Computed properties of PuGe (Pnma)

PuGe was built from PuSi (Pnma) by replacing Si by Ge.

How was it computed?
The geometry is from PBEsol (our DFT code, 420 eV cutoff) under symmetry constraints. Values from the machine-learned potential MACE-MPA-0 follow a separate relaxation.

Computing times, on virtual CPUs of a shared AMD EPYC server
Method | k-points | One run
PBEsol (our DFT code) | 5×9×6 | 2.1 min on 2 CPUs
r2SCAN-L (VASP) | 5×9×6 | not given
MACE-MPA-0 | n/a | under 1 s on 1 CPU
One run is the wall time to compute the 8-atom cell from scratch, at fixed geometry with those k-points, plus any analysis of its bands, orbitals and charges, which differs between methods.

In compounds of U, Np and Pu the orbital moment opposes the spin and is usually the larger, so a spin moment doesn't compare with a measured moment. Several 5f metals to which DFT gives moments, such as δ-Pu and UAl2, really have no magnetic order. Spin-orbit coupling is left out of the properties listed below, though it is strong in a 5f shell. Energies that count from Pu use its fcc form with parallel spins, and not the stable α phase. PBEsol: Without a Hubbard U, the 5f levels lie too near the Fermi level, and PBEsol's volumes for magnetic 5f compounds are typically 4 to 5% below the measured ones. Bulk PuGe was computed with parallel spins. At its relaxed geometry under PBEsol, the lower of two antiparallel starts ends about 30 meV per magnetic atom higher, and no other order was tried.

What does the calculation predict?
Property | PBEsol | MACE-MPA-0
Formation energy (eV/atom) | −0.610 | −0.551
Spin moment per atom (μB) | 2.91 | n/a
Volume per atom (Å³) | 22.09 | 23.65
Bulk modulus (GPa) | 70 | 73

It has no band gap in PBEsol, and the states at the Fermi level are mainly Pu f. r2SCAN in our DFT code has no result, as its electronic state failed the program's own checks. The hybrid HSE06 in our DFT code has no result, as it relaxes the crystal to another structure.

What is known of its stability?
At 0 K, PBEsol finds no imaginary vibration at the zone centre.

Where are the atoms?
Orthorhombic, Pnma (No. 62), with a = 8.453 Å, b = 3.978 Å, c = 5.255 Å
Ge 4c (0.022, 1/4, 0.659)
Pu 4c (0.206, 1/4, 0.134)